Crystal record: Ti2Ta2W2C3 (C2/m)

This crystal was derived from Ti2Ta2Nb2C3 (C2/m; itself made from Ta2C by substitution) by replacing Nb by W.

r2SCAN: meta-GGA DFT (VASP), gave the structure
PBEsol: plane-wave DFT (Quantum ESPRESSO), relaxed for itself
MACE-MPA-0: machine-learned potential, relaxed for itself
optB86b-vdW: plane-wave DFT (VASP), at the r2SCAN geometry

Computing times, on virtual CPUs of a shared Intel Xeon server
Method | k-points | One run
r2SCAN (VASP) | 9×9×4 | not given
r2SCAN (GPAW) | 9×9×4 | 4 min on 8 CPUs
PBEsol (Quantum ESPRESSO) | 9×9×4 | not given
optB86b-vdW (VASP) | 9×9×4 | not given
r2SCAN-L (VASP) | 9×9×4 | not given
rSCAN (VASP) | 9×9×4 | not given
MACE-MPA-0 | n/a | under 1 s on 1 CPU
One run is the wall time to compute the 9-atom cell from scratch, at fixed geometry with those k-points, plus any analysis of its bands, orbitals and charges, which differs between methods.

The formation energy's elemental references include diamond-cubic C. The density of states is a broadened average over interpolated bands, and can be 20% or more from the value at the Fermi level itself.

The crystal is monoclinic (C2/m). Its primitive cell in POSCAR format:
Ti2Ta2W2C3
1.0
0 -3.0688 0
-5.4861 1.5344 0.0175
1.7252 0 -6.9604
C Ti W Ta
3 2 2 2
Direct
0 0 0
0.666 0.3321 0.3318
0.334 0.6679 0.6682
0.3604 0.7208 0.9728
0.6396 0.2792 0.0272
0.0272 0.0544 0.2971
0.9728 0.9456 0.7029
0.3119 0.6238 0.3601
0.6881 0.3762 0.6399

Property | Method and value
Formation energy (eV/atom) | r2SCAN gives −0.597, PBEsol gives −0.559, MACE-MPA-0 gives −0.514
Volume per atom (Å³) | r2SCAN gives 13.01, PBEsol gives 12.77, MACE-MPA-0 gives 13.02
Bulk modulus (GPa) | MACE-MPA-0 gives 257
Density of states at E_F (states/eV per atom) | r2SCAN gives 0.25, PBEsol gives 0.35, optB86b-vdW gives 0.33

It has no band gap in r2SCAN, and the states at the Fermi level are mainly Ti d, W d and Ta d. With 13×13×5 k-points in place of 9×9×4, r2SCAN gives a density of states at E_F of 0.28 states/eV per atom.

At 0 K, MACE-MPA-0 finds no imaginary vibration in a supercell of 72 atoms.